Relaxed structures: Sn3PtS4Se4

In Sn3PtS4Se4, one Sn atom in 9 (site 1 of 3) was replaced by Al, Ga or Sb. All runs used one cell of 36 atoms, in which the atoms and the lattice relaxed.

Sn3PtS4Se4 (P3m1), relaxed in r2SCAN+rVV10:
{"group": "P3m1", "cell": {"a": 3.71, "c": 23.486}, "sites": [["Pt", "1a", 0, 0, 0.747], ["S", "1b", "1/3", "2/3", 0.5815], ["S", "1b", "1/3", "2/3", 0.7957], ["S", "1c", "2/3", "1/3", 0.1855], ["S", "1c", "2/3", "1/3", 0.6983], ["Se", "1b", "1/3", "2/3", 0.0547], ["Se", "1b", "1/3", "2/3", 0.3159], ["Se", "1c", "2/3", "1/3", 0.4511], ["Se", "1c", "2/3", "1/3", 0.9173], ["Sn", "1a", 0, 0, 0.2475], ["Sn", "1a", 0, 0, 0.5196], ["Sn", "1a", 0, 0, 0.986]]}

Al substituting for Sn (site 1 of 3) in Sn3PtS4Se4 (P3m1), 1 in 9, relaxed in r2SCAN+rVV10:
{"group": "P31m", "cell": {"a": 6.401, "c": 23.07}, "sites": [["Al", "1a", 0, 0, 0.98], ["Pt", "1a", 0, 0, 0.7544], ["Pt", "2b", "1/3", "2/3", 0.7544], ["S", "3c", 0, 0.3333, 0.5847], ["S", "3c", 0, 0.3333, 0.8041], ["S", "3c", 0, 0.6664, 0.1807], ["S", "3c", 0, 0.6666, 0.7043], ["Se", "3c", 0, 0.3171, 0.0478], ["Se", "3c", 0, 0.3332, 0.314], ["Se", "3c", 0, 0.6666, 0.4515], ["Se", "3c", 0, 0.6803, 0.9129], ["Sn", "1a", 0, 0, 0.2438], ["Sn", "1a", 0, 0, 0.5213], ["Sn", "2b", "1/3", "2/3", 0.244], ["Sn", "2b", "1/3", "2/3", 0.5213], ["Sn", "2b", "1/3", "2/3", 0.9807]]}

Al substituting for Sn (site 1 of 3) in Sn3PtS4Se4 (P3m1), 1 in 9, relaxed in rVV10:
{"group": "P31m", "cell": {"a": 6.561, "c": 22.528}, "sites": [["Al", "1a", 0, 0, 0.9822], ["Pt", "1a", 0, 0, 0.7522], ["Pt", "2b", "1/3", "2/3", 0.7523], ["S", "3c", 0, 0.3333, 0.8039], ["S", "3c", 0, 0.3333, 0.5882], ["S", "3c", 0, 0.6664, 0.1774], ["S", "3c", 0, 0.6666, 0.7008], ["Se", "3c", 0, 0.3153, 0.0517], ["Se", "3c", 0, 0.3331, 0.3166], ["Se", "3c", 0, 0.6667, 0.4491], ["Se", "3c", 0, 0.683, 0.912], ["Sn", "1a", 0, 0, 0.2432], ["Sn", "1a", 0, 0, 0.5222], ["Sn", "2b", "1/3", "2/3", 0.2433], ["Sn", "2b", "1/3", "2/3", 0.5222], ["Sn", "2b", "1/3", "2/3", 0.9826]]}

Ga substituting for Sn (site 1 of 3) in Sn3PtS4Se4 (P3m1), 1 in 9, relaxed in r2SCAN+rVV10:
{"group": "P31m", "cell": {"a": 6.403, "c": 23.099}, "sites": [["Ga", "1a", 0, 0, 0.9802], ["Pt", "1a", 0, 0, 0.7538], ["Pt", "2b", "1/3", "2/3", 0.7538], ["S", "3c", 0, 0.3334, 0.5848], ["S", "3c", 0, 0.3336, 0.8035], ["S", "3c", 0, 0.6665, 0.1812], ["S", "3c", 0, 0.6668, 0.7038], ["Se", "3c", 0, 0.321, 0.0483], ["Se", "3c", 0, 0.3333, 0.3143], ["Se", "3c", 0, 0.6667, 0.4518], ["Se", "3c", 0, 0.6775, 0.9122], ["Sn", "1a", 0, 0, 0.2443], ["Sn", "1a", 0, 0, 0.5215], ["Sn", "2b", "1/3", "2/3", 0.2443], ["Sn", "2b", "1/3", "2/3", 0.5215], ["Sn", "2b", "1/3", "2/3", 0.9806]]}

Ga substituting for Sn (site 1 of 3) in Sn3PtS4Se4 (P3m1), 1 in 9, relaxed in rVV10:
{"group": "P31m", "cell": {"a": 6.565, "c": 22.562}, "sites": [["Ga", "1a", 0, 0, 0.9825], ["Pt", "1a", 0, 0, 0.7519], ["Pt", "2b", "1/3", "2/3", 0.7518], ["S", "3c", 0, 0.3334, 0.5881], ["S", "3c", 0, 0.3337, 0.8035], ["S", "3c", 0, 0.6664, 0.178], ["S", "3c", 0, 0.6668, 0.7005], ["Se", "3c", 0, 0.321, 0.0526], ["Se", "3c", 0, 0.3333, 0.317], ["Se", "3c", 0, 0.6667, 0.4493], ["Se", "3c", 0, 0.6779, 0.9109], ["Sn", "1a", 0, 0, 0.2437], ["Sn", "1a", 0, 0, 0.5223], ["Sn", "2b", "1/3", "2/3", 0.2438], ["Sn", "2b", "1/3", "2/3", 0.5222], ["Sn", "2b", "1/3", "2/3", 0.9823]]}

Sb substituting for Sn (site 1 of 3) in Sn3PtS4Se4 (P3m1), 1 in 9, relaxed in r2SCAN+rVV10:
{"group": "P31m", "cell": {"a": 6.43, "c": 23.571}, "sites": [["Pt", "1a", 0, 0, 0.746], ["Pt", "2b", "1/3", "2/3", 0.7459], ["S", "3c", 0, 0.3333, 0.5813], ["S", "3c", 0, 0.3335, 0.7945], ["S", "3c", 0, 0.6666, 0.1863], ["S", "3c", 0, 0.6668, 0.6975], ["Sb", "1a", 0, 0, 0.9866], ["Se", "3c", 0, 0.3335, 0.3164], ["Se", "3c", 0, 0.3397, 0.0557], ["Se", "3c", 0, 0.6615, 0.917], ["Se", "3c", 0, 0.6667, 0.4514], ["Sn", "1a", 0, 0, 0.2482], ["Sn", "1a", 0, 0, 0.5196], ["Sn", "2b", "1/3", "2/3", 0.2481], ["Sn", "2b", "1/3", "2/3", 0.5196], ["Sn", "2b", "1/3", "2/3", 0.9862]]}

Sb substituting for Sn (site 1 of 3) in Sn3PtS4Se4 (P3m1), 1 in 9, relaxed in rVV10:
{"group": "P31m", "cell": {"a": 6.582, "c": 23.03}, "sites": [["Pt", "1a", 0, 0, 0.7457], ["Pt", "2b", "1/3", "2/3", 0.7455], ["S", "3c", 0, 0.3333, 0.5852], ["S", "3c", 0, 0.3338, 0.7959], ["S", "3c", 0, 0.6664, 0.1831], ["S", "3c", 0, 0.667, 0.6955], ["Sb", "1a", 0, 0, 0.9863], ["Se", "3c", 0, 0.3337, 0.3193], ["Se", "3c", 0, 0.3398, 0.0585], ["Se", "3c", 0, 0.6622, 0.9131], ["Se", "3c", 0, 0.6666, 0.4494], ["Sn", "1a", 0, 0, 0.2478], ["Sn", "1a", 0, 0, 0.5208], ["Sn", "2b", "1/3", "2/3", 0.2478], ["Sn", "2b", "1/3", "2/3", 0.5208], ["Sn", "2b", "1/3", "2/3", 0.9857]]}
